Relaxed structures: Cd7ZnS8

In Cd7ZnS8, one S atom in 16 (site 1 of 6) was replaced by N, P or Se. All runs used one cell of 32 atoms, in which the atoms and the lattice relaxed.

N substituting for S (site 1 of 6) in Cd7ZnS8 (Amm2), 1 in 16, relaxed in r2SCAN:
32
Lattice="-8.0832 0 0 0 -8.1394 0 -4.0416 -4.0697 11.6049" pbc="T T T"
Cd -8.083 -6.01 0.065
Cd -8.083 -2.129 0.065
S -6.008 -5.958 1.512
S -2.075 -5.958 1.512
S -6.008 -2.181 1.512
S -2.075 -2.181 1.512
Cd -6.022 -8.139 2.805
Cd -2.061 -8.139 2.805
Zn -6.039 -4.07 2.893
Zn -2.044 -4.07 2.893
S -8.083 -4.07 4.126
S -4.042 -4.07 4.205
S -8.083 -8.139 4.28
S -4.042 -8.139 4.365
Cd -8.083 -6.054 5.714
Cd -8.083 -2.085 5.714
Cd -4.042 -6.068 5.804
Cd -4.042 -2.072 5.804
S -10.071 -10.175 7.279
S -6.095 -10.175 7.279
S -10.071 -6.104 7.279
S -6.095 -6.104 7.279
Cd -9.839 -8.139 8.84
Cd -6.328 -8.139 8.84
Cd -10.073 -4.07 8.786
Cd -6.094 -4.07 8.786
N -8.083 -8.139 10.129
S -4.042 -8.139 10.062
S -8.083 -4.07 10.337
S -4.042 -4.07 10.279
Cd -8.083 -9.862 11.458
Cd -8.083 -6.417 11.458

N substituting for S (site 1 of 6) in Cd7ZnS8 (Amm2), 1 in 16, relaxed in PBEsol:
32
Lattice="-8.0156 0 0 0 -8.0621 0 -4.0078 -4.031 11.5073" pbc="T T T"
Cd -8.016 -5.954 0.061
Cd -8.016 -2.108 0.061
S -5.958 -5.907 1.495
S -2.058 -5.907 1.495
S -5.958 -2.155 1.495
S -2.058 -2.155 1.495
Cd -5.974 -8.062 2.785
Cd -2.041 -8.062 2.785
Zn -5.991 -4.031 2.87
Zn -2.025 -4.031 2.87
S -8.016 -4.031 4.097
S -8.016 -8.062 4.248
S -4.008 -4.031 4.17
S -4.008 -8.062 4.328
Cd -8.016 -5.996 5.673
Cd -8.016 -2.066 5.673
Cd -4.008 -6.008 5.756
Cd -4.008 -2.054 5.756
S -9.989 -10.075 7.219
S -6.042 -10.075 7.219
S -9.989 -6.049 7.219
S -6.042 -6.049 7.219
Cd -9.986 -4.031 8.709
Cd -6.045 -4.031 8.709
Cd -9.759 -8.062 8.77
Cd -6.273 -8.062 8.77
N -8.016 -8.062 10.044
S -4.008 -8.062 9.974
S -8.016 -4.031 10.248
S -4.008 -4.031 10.186
Cd -8.016 -9.772 11.36
Cd -8.016 -6.353 11.36

P substituting for S (site 1 of 6) in Cd7ZnS8 (Amm2), 1 in 16, spin-polarized, relaxed in r2SCAN:
32
Lattice="-8.1184 0 0 0 -8.1923 0 -4.0592 -4.0961 11.8213" pbc="T T T"
Cd -8.118 -6.076 0.062
Cd -4.059 -6.032 0.079
Cd -4.059 -2.16 0.079
Cd -8.118 -2.116 0.062
S -6.102 -6.036 1.609
S -2.016 -6.036 1.609
S -6.102 -2.156 1.609
S -2.016 -2.156 1.609
Zn -6.102 -4.096 2.936
Zn -2.017 -4.096 2.936
Cd -6.103 -8.192 2.962
Cd -2.016 -8.192 2.962
S -8.118 -4.096 4.218
S -4.059 -4.096 4.183
S -4.059 -8.192 4.447
S -8.118 -8.192 4.482
Cd -8.118 -6.059 5.846
Cd -4.059 -6.058 5.804
Cd -8.118 -2.133 5.846
Cd -4.059 -2.135 5.804
S -10.165 -10.31 7.348
S -6.072 -10.31 7.348
S -10.165 -6.075 7.348
S -6.072 -6.075 7.348
Cd -10.103 -8.192 8.753
Cd -6.134 -8.192 8.753
Cd -10.135 -4.096 8.952
Cd -6.102 -4.096 8.952
P -8.118 -8.192 10.31
S -4.059 -8.192 10.281
S -8.118 -4.096 10.498
S -4.059 -4.096 10.466

P substituting for S (site 1 of 6) in Cd7ZnS8 (Amm2), 1 in 16, spin-polarized, relaxed in PBEsol:
32
Lattice="-8.0656 0 0 0 -8.1035 0 -4.0328 -4.0517 11.7137" pbc="T T T"
Cd -8.066 -6.009 0.057
Cd -4.033 -5.967 0.08
Cd -8.066 -2.094 0.057
Cd -4.033 -2.136 0.08
S -6.063 -5.975 1.587
S -2.003 -5.975 1.587
S -6.063 -2.128 1.587
S -2.003 -2.128 1.587
Cd -6.064 -8.103 2.939
Cd -2.002 -8.103 2.939
Zn -6.062 -4.052 2.911
Zn -2.003 -4.052 2.911
S -4.033 -4.052 4.144
S -8.066 -4.052 4.182
S -8.066 -8.103 4.441
S -4.033 -8.103 4.404
Cd -8.066 -5.994 5.801
Cd -4.033 -5.992 5.756
Cd -8.066 -2.11 5.801
Cd -4.033 -2.112 5.756
S -10.1 -10.196 7.28
S -6.031 -10.196 7.28
S -10.1 -6.011 7.28
S -6.031 -6.011 7.28
Cd -10.038 -8.103 8.686
Cd -6.093 -8.103 8.686
Cd -10.07 -4.052 8.869
Cd -6.061 -4.052 8.869
P -8.066 -8.103 10.209
S -4.033 -8.103 10.185
S -8.066 -4.052 10.395
S -4.033 -4.052 10.363

Se substituting for S (site 1 of 6) in Cd7ZnS8 (Amm2), 1 in 16, relaxed in r2SCAN:
32
Lattice="-8.2272 0 0 0 -8.2482 0 -4.1136 -4.1241 11.6806" pbc="T T T"
Cd -4.114 -6.174 0.132
Cd -8.227 -6.123 0.066
Cd -8.227 -2.126 0.066
Cd -4.114 -2.074 0.132
S -6.189 -6.078 1.593
S -2.038 -6.078 1.593
S -6.189 -2.17 1.593
S -2.038 -2.17 1.593
Cd -6.187 -8.248 2.941
Cd -2.04 -8.248 2.941
Zn -6.181 -4.124 2.904
Zn -2.046 -4.124 2.904
S -4.114 -4.124 4.126
S -8.227 -4.124 4.161
S -8.227 -8.248 4.428
S -4.114 -8.248 4.391
Cd -4.114 -6.096 5.735
Cd -4.114 -2.153 5.735
Cd -8.227 -6.101 5.775
Cd -8.227 -2.147 5.775
S -10.299 -10.383 7.249
S -6.155 -10.383 7.249
S -10.299 -6.113 7.249
S -6.155 -6.113 7.249
Cd -10.343 -8.248 8.616
Cd -6.111 -8.248 8.616
Cd -10.285 -4.124 8.84
Cd -6.169 -4.124 8.84
Se -8.227 -8.248 10.176
S -4.114 -8.248 10.183
S -8.227 -4.124 10.34
S -4.114 -4.124 10.34

Se substituting for S (site 1 of 6) in Cd7ZnS8 (Amm2), 1 in 16, relaxed in PBEsol:
32
Lattice="-8.1585 0 0 0 -8.175 0 -4.0793 -4.0875 11.5768" pbc="T T T"
Cd -8.159 -6.072 0.063
Cd -4.079 -6.124 0.13
Cd -8.159 -2.103 0.063
Cd -4.079 -2.051 0.13
S -6.138 -6.028 1.575
S -2.021 -6.028 1.575
S -6.138 -2.147 1.575
S -2.021 -2.147 1.575
Cd -6.135 -8.175 2.915
Cd -2.023 -8.175 2.915
Zn -6.129 -4.087 2.88
Zn -2.029 -4.087 2.88
S -8.159 -4.087 4.129
S -4.079 -4.087 4.093
S -8.159 -8.175 4.388
S -4.079 -8.175 4.352
Cd -8.159 -6.049 5.726
Cd -4.079 -6.043 5.687
Cd -8.159 -2.126 5.726
Cd -4.079 -2.132 5.687
S -10.213 -10.29 7.185
S -6.104 -10.29 7.185
S -10.213 -6.06 7.185
S -6.104 -6.06 7.185
Cd -10.259 -8.175 8.543
Cd -6.058 -8.175 8.543
Cd -10.2 -4.087 8.759
Cd -6.117 -4.087 8.759
Se -8.159 -8.175 10.086
S -4.079 -8.175 10.095
S -8.159 -4.087 10.242
S -4.079 -4.087 10.243
